Crystal record: Ce2Cu2O2TeS (Imma)

Ce2Cu2O2TeS was derived from CeCuOTe (P4/nmm) by replacing 50% of the Te by S in an ordered pattern.

PBEsol: plane-wave DFT (VASP), gave the structure
SevenNet-0: machine-learned potential, relaxed for itself

Computing times, on virtual CPUs of a shared Intel Xeon server
Method | k-points | One run
PBEsol (VASP) | 6×6×6 | 12 min on 16 CPUs
HSE06 (VASP) | 3×3×3 | 80 min on 16 CPUs
SevenNet-0 | n/a | under 1 s on 1 CPU
One run is the wall time to compute the 16-atom cell from scratch, at fixed geometry with those k-points, plus any analysis of its bands, orbitals and charges, which differs between methods.

The formation energy's elemental references include the S8 molecule. The spins were started parallel, and another order may lie lower.

data_Ce2Cu2O2TeS
_symmetry_space_group_name_H-M 'Imma'
_symmetry_Int_Tables_number 74
_cell_length_a 5.564
_cell_length_b 5.68
_cell_length_c 17.323
_cell_angle_alpha 90
_cell_angle_beta 90
_cell_angle_gamma 90
loop_
_atom_site_label
_atom_site_fract_x
_atom_site_fract_y
_atom_site_fract_z
O1 0.2508 0 0
Cu1 0.25 0.0352 0.25
S1 0 0.25 0.338
Te1 0 0.75 0.1646
Ce1 0 0.25 0.5699
Ce2 0 0.25 0.0703

Property | PBEsol | SevenNet-0
Formation energy (eV/atom) | −1.870 | −1.876
Spin moment per atom (μB) | 0.25 | n/a
Volume per atom (Å³) | 17.11 | 17.81

It has no band gap in PBEsol.

At 0 K, SevenNet-0 finds a vibration that is very soft or unstable. Its PBEsol energy of mixing from CeCuOTe and CeCuOS in the P4/nmm structure is +23 meV/atom.